Relaxed structures: Mo2SeS3

Biaxial strain was applied to a sheet of Mo2SeS3 in its plane. Positive strain is tensile. Only the atoms relaxed in the strained cells.

A sheet of Mo2SeS3, -1.6% biaxial strain in its plane, relaxed in LDA (GPAW):
6
Lattice="0 5.3574 0 -3.0962 0 0 0 0 16.1827" pbc="T T F"
S -1.548 0.892 6.522
S 0 3.573 6.497
Mo 0 1.797 8.062
Mo -1.548 4.454 8.063
S 0 3.572 9.617
Se -1.548 0.892 9.787

A sheet of Mo2SeS3, -0.8% biaxial strain in its plane, relaxed in LDA (GPAW):
6
Lattice="0 5.401 0 -3.1214 0 0 0 0 16.1827" pbc="T T F"
S -1.561 0.899 6.532
S 0 3.602 6.505
Mo 0 1.812 8.063
Mo -1.561 4.489 8.063
S 0 3.601 9.608
Se -1.561 0.899 9.777

A sheet of Mo2SeS3, +0.8% biaxial strain in its plane, relaxed in LDA (GPAW):
6
Lattice="0 5.4881 0 -3.1718 0 0 0 0 16.1827" pbc="T T F"
S 0 3.66 6.521
S -1.586 0.914 6.551
Mo 0 1.844 8.063
Mo -1.586 4.559 8.063
S 0 3.659 9.592
Se -1.586 0.914 9.758

A sheet of Mo2SeS3, +1.6% biaxial strain in its plane, relaxed in LDA (GPAW):
6
Lattice="0 5.5316 0 -3.1969 0 0 0 0 16.1827" pbc="T T F"
S 0 3.69 6.529
S -1.598 0.921 6.561
Mo 0 1.859 8.063
Mo -1.598 4.594 8.063
S 0 3.688 9.584
Se -1.598 0.921 9.748
